Relaxed structures: Ni3Ag3Sn2

Biaxial strain was applied to Ni3Ag3Sn2 in the (010) plane. Positive strain is tensile. Indices refer to the conventional cell of the ordered crystal (Pmm2). The atoms and the rest of the lattice relaxed, so that the only stress is the imposed one.

Ni3Ag3Sn2 (Pmm2), -1% biaxial strain in the (010) plane, relaxed in PBEsol (VASP):
{"group": "Pmm2", "cell": {"a": 4.389, "b": 5.749, "c": 4.8}, "sites": [["Ag", "1c", 0.5, 0, 0.6882], ["Ag", "2h", 0.5, 0.2587, 0.1661], ["Ni", "1b", 0, 0.5, 0.3421], ["Ni", "2g", 0, 0.2674, 0.8234], ["Sn", "1a", 0, 0, 0.3207], ["Sn", "1d", 0.5, 0.5, 0.6699]]}

Ni3Ag3Sn2 (Pmm2), -0.5% biaxial strain in the (010) plane, relaxed in PBEsol (VASP):
{"group": "Pmm2", "cell": {"a": 4.411, "b": 5.708, "c": 4.824}, "sites": [["Ag", "1c", 0.5, 0, 0.6868], ["Ag", "2h", 0.5, 0.2581, 0.1648], ["Ni", "1b", 0, 0.5, 0.3437], ["Ni", "2g", 0, 0.267, 0.8244], ["Sn", "1a", 0, 0, 0.3225], ["Sn", "1d", 0.5, 0.5, 0.6687]]}

Ni3Ag3Sn2 (Pmm2), +0.5% biaxial strain in the (010) plane, relaxed in PBEsol (VASP):
{"group": "Pmm2", "cell": {"a": 4.455, "b": 5.636, "c": 4.873}, "sites": [["Ag", "1c", 0.5, 0, 0.6846], ["Ag", "2h", 0.5, 0.2571, 0.1625], ["Ni", "1b", 0, 0.5, 0.3465], ["Ni", "2g", 0, 0.2662, 0.826], ["Sn", "1a", 0, 0, 0.3251], ["Sn", "1d", 0.5, 0.5, 0.6668]]}

Ni3Ag3Sn2 (Pmm2), +1% biaxial strain in the (010) plane, relaxed in PBEsol (VASP):
{"group": "Pmm2", "cell": {"a": 4.477, "b": 5.603, "c": 4.897}, "sites": [["Ag", "1c", 0.5, 0, 0.6837], ["Ag", "2h", 0.5, 0.2566, 0.1615], ["Ni", "1b", 0, 0.5, 0.3479], ["Ni", "2g", 0, 0.2658, 0.8266], ["Sn", "1a", 0, 0, 0.3261], ["Sn", "1d", 0.5, 0.5, 0.6661]]}

Ni3Ag3Sn2 (Pmm2), +1% biaxial strain in the (010) plane, other dimensions held, relaxed in PBEsol (VASP):
{"group": "Pmm2", "cell": {"a": 4.477, "b": 5.67, "c": 4.897}, "sites": [["Ag", "1c", 0.5, 0, 0.685], ["Ag", "2h", 0.5, 0.2573, 0.1623], ["Ni", "1b", 0, 0.5, 0.3477], ["Ni", "2g", 0, 0.2673, 0.8256], ["Sn", "1a", 0, 0, 0.3246], ["Sn", "1d", 0.5, 0.5, 0.6669]]}
